Relaxed structures: SnSi5Ge6

In SnSi5Ge6, every Sn atom was replaced by Zr, Hf or Pb. Each began in the structure of SnSi5Ge6, and the atoms and the lattice relaxed within its symmetry.

ZrSi5Ge6 (P3m1), unstable to distortion according to a learned potential, relaxed in PBEsol (GPAW):
{"group": "P3m1", "cell": {"a": 3.94, "c": 20.023}, "sites": [["Ge", "1a", 0, 0, 0.3612], ["Ge", "1a", 0, 0, 0.8788], ["Ge", "1b", "1/3", "2/3", 0.1991], ["Ge", "1b", "1/3", "2/3", 0.7187], ["Ge", "1c", "2/3", "1/3", 0.039], ["Ge", "1c", "2/3", "1/3", 0.5601], ["Si", "1a", 0, 0, 0.9991], ["Si", "1b", "1/3", "2/3", 0.3194], ["Si", "1b", "1/3", "2/3", 0.839], ["Si", "1c", "2/3", "1/3", 0.1593], ["Si", "1c", "2/3", "1/3", 0.6795], ["Zr", "1a", 0, 0, 0.4968]]}

ZrSi5Ge6 (P3m1), unstable to distortion according to a learned potential, relaxed in PBE (VASP):
{"group": "P3m1", "cell": {"a": 3.989, "c": 20.224}, "sites": [["Ge", "1a", 0, 0, 0.3611], ["Ge", "1a", 0, 0, 0.8788], ["Ge", "1b", "1/3", "2/3", 0.1989], ["Ge", "1b", "1/3", "2/3", 0.7187], ["Ge", "1c", "2/3", "1/3", 0.0389], ["Ge", "1c", "2/3", "1/3", 0.5601], ["Si", "1a", 0, 0, 0.9992], ["Si", "1b", "1/3", "2/3", 0.3194], ["Si", "1b", "1/3", "2/3", 0.8391], ["Si", "1c", "2/3", "1/3", 0.1593], ["Si", "1c", "2/3", "1/3", 0.6795], ["Zr", "1a", 0, 0, 0.497]]}

HfSi5Ge6 (P3m1), unstable to distortion according to a learned potential, relaxed in PBE (VASP):
{"group": "P3m1", "cell": {"a": 3.994, "c": 20.131}, "sites": [["Ge", "1a", 0, 0, 0.3623], ["Ge", "1a", 0, 0, 0.8784], ["Ge", "1b", "1/3", "2/3", 0.1997], ["Ge", "1b", "1/3", "2/3", 0.7176], ["Ge", "1c", "2/3", "1/3", 0.0392], ["Ge", "1c", "2/3", "1/3", 0.5583], ["Hf", "1a", 0, 0, 0.4977], ["Si", "1a", 0, 0, 0.9993], ["Si", "1b", "1/3", "2/3", 0.3207], ["Si", "1b", "1/3", "2/3", 0.8385], ["Si", "1c", "2/3", "1/3", 0.1601], ["Si", "1c", "2/3", "1/3", 0.6783]]}

PbSi5Ge6 (P3m1), relaxed in PBEsol (GPAW):
{"group": "P3m1", "cell": {"a": 3.992, "c": 19.843}, "sites": [["Ge", "1a", 0, 0, 0.3592], ["Ge", "1a", 0, 0, 0.8789], ["Ge", "1b", "1/3", "2/3", 0.1993], ["Ge", "1b", "1/3", "2/3", 0.7182], ["Ge", "1c", "2/3", "1/3", 0.039], ["Ge", "1c", "2/3", "1/3", 0.5587], ["Pb", "1a", 0, 0, 0.4961], ["Si", "1a", 0, 0, 0.0003], ["Si", "1b", "1/3", "2/3", 0.3209], ["Si", "1b", "1/3", "2/3", 0.8399], ["Si", "1c", "2/3", "1/3", 0.1606], ["Si", "1c", "2/3", "1/3", 0.6788]]}
